Relaxed structures: Sr4SeTe3

In Sr4SeTe3, a fraction x of the Te atoms was replaced by S. Every composition used one cell of 8 atoms with 3 of these sites, and the atoms and the lattice relaxed.

Sr4SeTe3 (Cmmm), relaxed in LDA+SOC (our DFT code):
{"group": "Cmmm", "cell": {"a": 9.097, "b": 12.855, "c": 4.542}, "sites": [["Se", "2d", 0, 0, 0.5], ["Sr", "4g", 0.2396, 0, 0], ["Sr", "4j", 0, 0.2444, 0.5], ["Te", "2c", 0, 0.5, 0.5], ["Te", "4e", 0.25, 0.25, 0]]}

Sr4SeTe3 (Cmmm), relaxed in r2SCAN+rVV10 (our DFT code):
{"group": "Cmmm", "cell": {"a": 9.288, "b": 13.127, "c": 4.639}, "sites": [["Se", "2d", 0, 0, 0.5], ["Sr", "4g", 0.2399, 0, 0], ["Sr", "4j", 0, 0.2446, 0.5], ["Te", "2c", 0, 0.5, 0.5], ["Te", "4e", 0.25, 0.25, 0]]}

Sr4SeTe3 (Cmmm), relaxed in HISS+SOC (our DFT code):
{"group": "Cmmm", "cell": {"a": 9.323, "b": 13.174, "c": 4.654}, "sites": [["Se", "2d", 0, 0, 0.5], ["Sr", "4g", 0.2401, 0, 0], ["Sr", "4j", 0, 0.2446, 0.5], ["Te", "2c", 0, 0.5, 0.5], ["Te", "4e", 0.25, 0.25, 0]]}

Sr4SeTe2S (Cmmm), relaxed in LDA+SOC (our DFT code):
{"group": "Cmmm", "cell": {"a": 8.9, "b": 12.59, "c": 4.45}, "sites": [["S", "2c", 0, 0.5, 0.5], ["Se", "2d", 0, 0, 0.5], ["Sr", "4g", 0.2448, 0.5, 0], ["Sr", "4j", 0, 0.2539, 0.5], ["Te", "4e", 0.25, 0.25, 0]]}

Sr4SeTe2S (Cmmm), relaxed in r2SCAN+rVV10 (our DFT code):
{"group": "Cmmm", "cell": {"a": 9.084, "b": 12.847, "c": 4.541}, "sites": [["S", "2c", 0, 0.5, 0.5], ["Se", "2d", 0, 0, 0.5], ["Sr", "4g", 0.245, 0.5, 0], ["Sr", "4j", 0, 0.2537, 0.5], ["Te", "4e", 0.25, 0.25, 0]]}

Sr4SeTe2S (Cmmm), relaxed in HISS+SOC (our DFT code):
{"group": "Cmmm", "cell": {"a": 9.11, "b": 12.885, "c": 4.554}, "sites": [["S", "2c", 0, 0.5, 0.5], ["Se", "2d", 0, 0, 0.5], ["Sr", "4g", 0.245, 0.5, 0], ["Sr", "4j", 0, 0.2539, 0.5], ["Te", "4e", 0.25, 0.25, 0]]}

Sr4SeTeS2 (Cmmm), relaxed in PBEsol (VASP):
{"group": "Cmmm", "cell": {"a": 8.785, "b": 12.423, "c": 4.387}, "sites": [["S", "4e", 0.25, 0.25, 0], ["Se", "2d", 0, 0, 0.5], ["Sr", "4g", 0.2397, 0, 0], ["Sr", "4j", 0, 0.2452, 0.5], ["Te", "2c", 0, 0.5, 0.5]]}

Sr4SeTeS2 (Cmmm), relaxed in r2SCAN (our DFT code):
{"group": "Cmmm", "cell": {"a": 8.89, "b": 12.57, "c": 4.44}, "sites": [["S", "4e", 0.25, 0.25, 0], ["Se", "2d", 0, 0, 0.5], ["Sr", "4g", 0.2398, 0, 0], ["Sr", "4j", 0, 0.2452, 0.5], ["Te", "2c", 0, 0.5, 0.5]]}

Sr4SeTeS2 (Cmmm), relaxed in LDA+SOC (our DFT code):
{"group": "Cmmm", "cell": {"a": 8.671, "b": 12.263, "c": 4.331}, "sites": [["S", "4e", 0.25, 0.25, 0], ["Se", "2d", 0, 0, 0.5], ["Sr", "4g", 0.2396, 0, 0], ["Sr", "4j", 0, 0.2451, 0.5], ["Te", "2c", 0, 0.5, 0.5]]}

Sr4SeTeS2 (Cmmm), relaxed in r2SCAN+rVV10 (our DFT code):
{"group": "Cmmm", "cell": {"a": 8.844, "b": 12.506, "c": 4.418}, "sites": [["S", "4e", 0.25, 0.25, 0], ["Se", "2d", 0, 0, 0.5], ["Sr", "4g", 0.2397, 0, 0], ["Sr", "4j", 0, 0.2452, 0.5], ["Te", "2c", 0, 0.5, 0.5]]}

Sr4SeTeS2 (Cmmm), relaxed in HISS+SOC (our DFT code):
{"group": "Cmmm", "cell": {"a": 8.864, "b": 12.535, "c": 4.427}, "sites": [["S", "4e", 0.25, 0.25, 0], ["Se", "2d", 0, 0, 0.5], ["Sr", "4g", 0.2398, 0, 0], ["Sr", "4j", 0, 0.2453, 0.5], ["Te", "2c", 0, 0.5, 0.5]]}

Sr4SeS3 (Cmmm), relaxed in PBEsol (VASP):
{"group": "Cmmm", "cell": {"a": 8.535, "b": 12.069, "c": 4.266}, "sites": [["S", "2c", 0, 0.5, 0.5], ["S", "4e", 0.25, 0.25, 0], ["Se", "2d", 0, 0, 0.5], ["Sr", "4g", 0.2443, 0.5, 0], ["Sr", "4j", 0, 0.2528, 0.5]]}

Sr4SeS3 (Cmmm), relaxed in r2SCAN (our DFT code):
{"group": "Cmmm", "cell": {"a": 8.63, "b": 12.204, "c": 4.314}, "sites": [["S", "2c", 0, 0.5, 0.5], ["S", "4e", 0.25, 0.25, 0], ["Se", "2d", 0, 0, 0.5], ["Sr", "4g", 0.2445, 0.5, 0], ["Sr", "4j", 0, 0.2527, 0.5]]}

Sr4SeS3 (Cmmm), relaxed in LDA+SOC (our DFT code):
{"group": "Cmmm", "cell": {"a": 8.429, "b": 11.919, "c": 4.213}, "sites": [["S", "2c", 0, 0.5, 0.5], ["S", "4e", 0.25, 0.25, 0], ["Se", "2d", 0, 0, 0.5], ["Sr", "4g", 0.2443, 0.5, 0], ["Sr", "4j", 0, 0.2528, 0.5]]}

Sr4SeS3 (Cmmm), relaxed in r2SCAN+rVV10 (our DFT code):
{"group": "Cmmm", "cell": {"a": 8.59, "b": 12.147, "c": 4.294}, "sites": [["S", "2c", 0, 0.5, 0.5], ["S", "4e", 0.25, 0.25, 0], ["Se", "2d", 0, 0, 0.5], ["Sr", "4g", 0.2445, 0.5, 0], ["Sr", "4j", 0, 0.2527, 0.5]]}

Sr4SeS3 (Cmmm), relaxed in HISS+SOC (our DFT code):
{"group": "Cmmm", "cell": {"a": 8.603, "b": 12.165, "c": 4.3}, "sites": [["S", "2c", 0, 0.5, 0.5], ["S", "4e", 0.25, 0.25, 0], ["Se", "2d", 0, 0, 0.5], ["Sr", "4g", 0.2444, 0.5, 0], ["Sr", "4j", 0, 0.2527, 0.5]]}
